WGeSi2O8 (P3m1)

WGeSi2O8 was modelled from SnGeSi2O8 (P3m1; itself made from SiO2 by substitution) by replacing Sn by W.

We optimised the atoms and lattice with plane-wave r2SCAN in VASP, keeping the symmetry. For comparison we relaxed it with PBE (VASP) and the machine-learned potential PET-OMat-S.

Computing times, on virtual CPUs of a shared server
Method | k-points | One run
r2SCAN (VASP) | 5×5×3 | not given
r2SCAN (GPAW) | 5×5×3 | 3.6 min on 4 CPUs
PBE (VASP) | 5×5×3 | not given
revTPSS (VASP) | 5×5×3 | not given
PET-OMat-S | n/a | under 1 s on 1 CPU
One run is the wall time to compute the 12-atom cell from scratch, at fixed geometry with those k-points, plus any analysis of its bands, orbitals and charges, which differs between methods.

A machine-learned potential finds that this structure, once disturbed, distorts and gains at least 50 meV per atom.

The crystal is trigonal (P3m1). Its primitive cell in POSCAR format:
WGeSi2O8
1.0
5.4912 0 0
-2.7456 4.7555 0
0 0 9.3215
O Si Ge W
8 2 1 1
Direct
0.982 0.491 0.9756
0.5062 0.0124 0.5145
0.5062 0.4938 0.5145
0.509 0.491 0.9756
0.6667 0.3333 0.743
0.3333 0.6667 0.2722
0.9876 0.4938 0.5145
0.509 0.018 0.9756
0.6667 0.3333 0.9153
0.6667 0.3333 0.5714
0.3333 0.6667 0.4583
0.3333 0.6667 0.0693

Si has 4 O at 1.60 to 1.62 Å; Ge has 4 O at 1.73 Å; W has 4 O at 1.89 Å.

Property | r2SCAN | PBE | PET-OMat-S
Formation energy (eV/atom) | −2.129 | −1.975 | n/a
Volume per atom (Å³) | 20.28 | 20.88 | 21.09

It has no band gap in r2SCAN.

At 0 K, PET-OMat-S finds it unstable, with imaginary vibration at the zone centre (down to 146i cm⁻¹).